Crystal record: NbMoAs2 (Imm2)

The starting structure is that of NbAs (I4_1md), with 1/2 of the Nb replaced by Mo in one ordered arrangement.

How was it computed?
PBE: plane-wave DFT (VASP), gave the structure
PET-OMAD-S: machine-learned potential, relaxed for itself

Computing times, on virtual CPUs of a shared server
Method | k-points | One run
PBE (VASP) | 10×10×10 | 85 s on 1 CPU
r2SCAN (VASP) | 10×10×10 | 1.7 min on 2 CPUs
PET-OMAD-S | n/a | under 1 s on 1 CPU
One run is the wall time to compute the 4-atom cell from scratch, at fixed geometry with those k-points, plus any analysis of its bands, orbitals and charges, which differs between methods.

The plasma energy is the unscreened one, from the bands' slopes on the Fermi surface, which was sampled on a fine grid of its own, and not on the k-mesh. It is not the plasmon's energy, which is shifted by transitions between bands. Among metals that have been measured, Drude fits to optical data mostly come within 10% of such values for simple and noble metals. They are up to about 40% lower for transition metals and their compounds, and lower still for strongly correlated ones. The mean over directions is a root mean square. The product ρλ of resistivity and mean free path follows from the Fermi surface alone, which was sampled on a fine grid of its own, and not on the k-mesh. It assumes one mean free path λ for all electrons, and gives neither ρ nor λ by itself. The smaller it is, the less resistivity a thin film's or wire's surfaces add. As a guide to real films it is rough: among metals that have been measured, fits to resistivity against thickness match it for some, and are larger for most, at times tenfold. The mean over directions is a harmonic one.

What does the calculation predict?
Formation energy (eV/atom): PBE gives −0.449, PET-OMAD-S gives −0.509
Volume per atom (Å³): PBE gives 17.02, PET-OMAD-S gives 16.47
Drude plasma energy (mean over directions), in eV: PBE gives 3.62
Resistivity times mean free path, ρλ (mean over directions), in 10⁻¹⁶ Ω m²: PBE gives 17.3

It has no band gap in PBE, and the states at the Fermi level are mainly Mo d and Nb d.

What is known of its stability?
At 0 K, PBE finds no imaginary vibration at the zone centre.

Where are the atoms?
The crystal is orthorhombic (Imm2). Its primitive cell in JSON:
{"lattice_angstrom": [[0.0, -3.4529, 0.0], [-3.3992, 0.0, 0.0], [1.6996, -1.7265, -5.8004]], "species": ["As", "As", "Nb", "Mo"], "fractional": [[0.9163, 0.0837, 0.1675], [0.1701, 0.3299, 0.6598], [0.4993, 0.5007, 0.0014], [0.7483, 0.7517, 0.5033]]}